Relaxed structures: TaNbO5

One point defect at a time was put into TaNbO5: O vacancy (site 5 of 5); Nb vacancy; Ta vacancy. The perfect cell has 28 atoms. Its lattice was held, and the atoms relaxed.

TaNbO5 (Pm), relaxed in PBE (VASP):
{"group": "Pm", "cell": {"a": 3.866, "b": 3.882, "c": 6.841, "beta": 105.92}, "sites": [["Nb", "1a", 0.6378, 0, 0.7851], ["O", "1a", 0.1895, 0, 0.8712], ["O", "1a", 0.4883, 0, 0.5002], ["O", "1a", 0.8146, 0, 0.132], ["O", "1b", 0.3545, 0.5, 0.2086], ["O", "1b", 0.6675, 0.5, 0.7996], ["Ta", "1a", 0.3477, 0, 0.2034]]}

TaNbO5 (Pm), relaxed in vdW-DF-C09 (SIESTA):
{"group": "Pm", "cell": {"a": 3.842, "b": 3.857, "c": 6.782, "beta": 105.93}, "sites": [["Nb", "1a", 0.6396, 0, 0.7875], ["O", "1a", 0.1891, 0, 0.8713], ["O", "1a", 0.4838, 0, 0.499], ["O", "1a", 0.8144, 0, 0.132], ["O", "1b", 0.3542, 0.5, 0.2014], ["O", "1b", 0.6725, 0.5, 0.8048], ["Ta", "1a", 0.3464, 0, 0.204]]}

A neutral O vacancy (site 5 of 5) in TaNbO5 (Pm), 28-atom cell, spin-polarized, relaxed in PBE (VASP):
27
Lattice="0 -7.7633 0 2.0122 -3.8816 6.5717 -7.7323 3.8816 0.0272" pbc="T T T"
O -0.969 0 0.702
O -4.818 -3.882 0.887
O -0.929 -3.882 0.876
Ta -6.751 -3.882 1.022
O -4.812 0 1.18
O -2.838 -5.82 1.337
O -2.838 -1.943 1.337
Ta -2.924 -3.882 1.385
Ta -2.856 0 1.363
Ta -6.705 0 1.477
O -6.764 -2.046 1.617
O -6.764 2.046 1.617
O -2.546 -7.763 3.256
O -2.984 -3.882 3.293
O 0.588 -3.882 3.295
O 1.069 -9.63 4.962
O 1.069 -5.897 4.962
Nb -2.701 -7.763 5.119
Nb 0.918 -3.882 5.119
O -2.854 -5.828 5.227
Nb -2.865 -3.882 5.17
O -2.854 -1.935 5.227
Nb 1.089 -7.763 5.443
O -4.758 -7.763 5.664
O -0.901 -7.763 5.788
O -0.953 -3.882 5.757
O -4.664 -3.882 5.989

A neutral O vacancy (site 5 of 5) in TaNbO5 (Pm), 28-atom cell, spin-polarized, relaxed in vdW-DF-C09 (SIESTA):
27
Lattice="0 -7.7134 0 2.0016 -3.8567 6.5155 -7.6837 3.8567 0.0246" pbc="T T T"
O -0.959 0 0.665
O -0.928 -3.857 0.845
O -4.782 -3.857 0.852
Ta -6.708 -3.857 1.015
O -4.79 0 1.248
O -2.814 -5.783 1.302
O -2.814 -1.93 1.302
Ta -2.902 -3.857 1.367
Ta -2.842 0 1.353
Ta -6.686 0 1.505
O -6.724 -2.041 1.634
O -6.724 2.041 1.634
O -2.433 -7.713 3.216
O -2.98 -3.857 3.256
O 0.394 -3.857 3.267
O 1.099 -9.574 4.868
O 1.099 -5.853 4.868
Nb -2.67 -7.713 5.074
Nb -2.849 -3.857 5.138
Nb 0.922 -3.857 5.063
O -2.845 -5.792 5.204
O -2.845 -1.921 5.204
Nb 1.11 -7.713 5.361
O -4.722 -7.713 5.602
O -0.859 -7.713 5.725
O -0.951 -3.857 5.73
O -4.633 -3.857 5.982

A neutral Nb vacancy in TaNbO5 (Pm), 28-atom cell, spin-polarized, relaxed in PBE (VASP):
27
Lattice="0 -7.7633 0 2.0122 -3.8816 6.5717 -7.7323 3.8816 0.0272" pbc="T T T"
O -0.91 0 0.704
O -4.628 0 0.763
O -4.795 -3.882 0.891
O -2.76 -5.833 1.316
O -2.76 -1.93 1.316
Ta -2.789 -3.882 1.396
O -6.641 -1.93 1.4
Ta -6.719 0 1.351
O -6.641 1.93 1.4
Ta -6.727 -3.882 1.487
Ta -2.777 0 1.488
O -0.853 -3.882 1.683
O -2.64 -7.763 3.346
O 0.901 -7.763 3.259
O -3.33 -3.882 3.293
O -5.953 0 3.26
O -0.093 -5.143 4.938
O -0.093 -2.621 4.938
Nb 1.413 -3.882 5.011
Nb -3.181 -3.882 5.159
Nb -2.516 -7.763 5.311
O -2.772 -5.788 5.266
O -2.772 -1.976 5.266
O -0.8 -3.882 5.44
O -4.608 -7.763 5.689
O -0.785 -7.763 5.922
O -4.866 -3.882 5.929

A neutral Nb vacancy in TaNbO5 (Pm), 28-atom cell, spin-polarized, relaxed in vdW-DF-C09 (SIESTA):
27
Lattice="0 -7.7134 0 2.0016 -3.8567 6.5155 -7.6837 3.8567 0.0246" pbc="T T T"
O -4.614 0 0.744
O -0.901 0 0.691
O -4.748 -3.857 0.885
O -2.727 -5.797 1.256
O -2.727 -1.916 1.256
Ta -2.752 -3.857 1.373
O -6.57 -1.918 1.376
Ta -6.682 0 1.354
O -6.57 1.918 1.376
Ta -6.685 -3.857 1.491
Ta -2.774 0 1.458
O -0.842 -3.857 1.755
O -3.345 -3.857 3.245
O -5.881 0 3.228
O -2.65 -7.713 3.306
O 0.866 -7.713 3.252
O -0.108 -5.121 4.879
O -0.108 -2.593 4.879
Nb 1.4 -3.857 4.985
Nb -3.185 -3.857 5.112
O -2.742 -5.747 5.237
O -2.742 -1.966 5.237
Nb -2.486 -7.713 5.273
O -0.812 -3.857 5.398
O -4.561 -7.713 5.655
O -0.734 -7.713 5.861
O -4.879 -3.857 5.883

A neutral Ta vacancy in TaNbO5 (Pm), 28-atom cell, spin-polarized, relaxed in PBE (VASP):
27
Lattice="0 -7.7633 0 2.0122 -3.8816 6.5717 -7.7323 3.8816 0.0272" pbc="T T T"
O -4.844 -3.882 0.741
O -1.02 0 0.727
O -0.992 -3.882 1.008
O -4.873 0 1.014
Ta -2.968 -3.882 1.339
O -3.039 -5.823 1.362
O -3.039 -1.94 1.362
Ta -2.801 0 1.377
O -6.35 -1.9 1.472
Ta -6.845 0 1.505
O -6.35 1.9 1.472
O -2.539 -7.763 3.286
O -6.62 -3.882 3.326
O -2.927 -3.882 3.308
O 0.676 -3.882 3.353
Nb 1.064 -7.763 5.063
O 0.962 -9.713 5.228
Nb -2.826 -7.763 5.18
O 0.962 -5.813 5.228
Nb -2.87 -3.882 5.175
O -4.763 0 5.159
O -2.885 -5.826 5.342
Nb 1.112 -3.882 5.329
O -2.885 -1.937 5.342
O -0.851 -7.763 5.742
O -4.778 -3.882 5.819
O -1.031 -3.882 5.764

A neutral Ta vacancy in TaNbO5 (Pm), 28-atom cell, spin-polarized, relaxed in vdW-DF-C09 (SIESTA):
27
Lattice="0 -7.7134 0 2.0016 -3.8567 6.5155 -7.6837 3.8567 0.0246" pbc="T T T"
O -4.827 -3.857 0.755
O -0.973 0 0.759
O -0.982 -3.857 0.973
O -4.828 0 1.011
O -3.01 -5.791 1.322
Ta -2.959 -3.857 1.308
O -3.01 -1.922 1.322
O -6.365 -1.915 1.438
Ta -2.758 0 1.397
O -6.365 1.915 1.438
Ta -6.797 0 1.476
O -6.563 -3.857 3.225
O -2.489 -7.713 3.278
O -2.896 -3.857 3.266
O 0.669 -3.857 3.312
Nb 1.064 -7.713 4.979
Nb -2.834 -3.857 5.135
O -4.74 0 5.076
O 0.942 -9.646 5.187
Nb -2.822 -7.713 5.183
O 0.942 -5.781 5.187
Nb 1.087 -3.857 5.308
O -2.868 -5.781 5.355
O -2.868 -1.932 5.355
O -0.84 -7.713 5.685
O -0.992 -3.857 5.72
O -4.745 -3.857 5.764
